Relaxed structures: IrPt3Si4

Biaxial strain was applied to IrPt3Si4 in the (001) plane. Positive strain is tensile. Indices refer to the conventional cell of the ordered crystal (Pm). The atoms and the rest of the lattice relaxed, so that the only stress is the imposed one.

IrPt3Si4 (Pm), -0.75% biaxial strain in the (001) plane, relaxed in PBE (VASP):
{"group": "Pm", "cell": {"a": 5.5, "b": 3.591, "c": 6.061, "beta": 90.34}, "sites": [["Ir", "1a", 0.4984, 0, 0.3042], ["Pt", "1a", 0.999, 0, 0.1951], ["Pt", "1b", 0.0045, 0.5, 0.8052], ["Pt", "1b", 0.5029, 0.5, 0.6939], ["Si", "1a", 0.1824, 0, 0.579], ["Si", "1a", 0.6724, 0, 0.9239], ["Si", "1b", 0.3292, 0.5, 0.0854], ["Si", "1b", 0.8112, 0.5, 0.4132]]}

IrPt3Si4 (Pm), -1.5% biaxial strain in the (001) plane, relaxed in PBE (VASP):
{"group": "Pm", "cell": {"a": 5.458, "b": 3.563, "c": 6.103, "beta": 90.32}, "sites": [["Ir", "1a", 0.4992, 0, 0.3041], ["Pt", "1a", 0.9999, 0, 0.1952], ["Pt", "1b", 0.0035, 0.5, 0.8055], ["Pt", "1b", 0.502, 0.5, 0.6938], ["Si", "1a", 0.1822, 0, 0.5778], ["Si", "1a", 0.6728, 0, 0.9249], ["Si", "1b", 0.3291, 0.5, 0.0841], ["Si", "1b", 0.8115, 0.5, 0.4146]]}

IrPt3Si4 (Pm), -2.25% biaxial strain in the (001) plane, relaxed in PBE (VASP):
{"group": "Pm", "cell": {"a": 5.416, "b": 3.536, "c": 6.146, "beta": 90.31}, "sites": [["Ir", "1a", 0.4999, 0, 0.3041], ["Pt", "1a", 0.0006, 0, 0.1951], ["Pt", "1b", 0.0026, 0.5, 0.806], ["Pt", "1b", 0.5012, 0.5, 0.6936], ["Si", "1a", 0.1818, 0, 0.5765], ["Si", "1a", 0.673, 0, 0.926], ["Si", "1b", 0.329, 0.5, 0.0827], ["Si", "1b", 0.8119, 0.5, 0.416]]}

IrPt3Si4 (Pm), -2.25% biaxial strain in the (001) plane, other dimensions held, relaxed in PBE (VASP):
{"group": "Pm", "cell": {"a": 5.416, "b": 3.536, "c": 6.02, "beta": 90.36}, "sites": [["Ir", "1a", 0.5018, 0, 0.3056], ["Pt", "1a", 0.0025, 0, 0.1937], ["Pt", "1b", 0.0005, 0.5, 0.8066], ["Pt", "1b", 0.4992, 0.5, 0.6928], ["Si", "1a", 0.1801, 0, 0.5781], ["Si", "1a", 0.671, 0, 0.9245], ["Si", "1b", 0.3309, 0.5, 0.0841], ["Si", "1b", 0.814, 0.5, 0.4147]]}
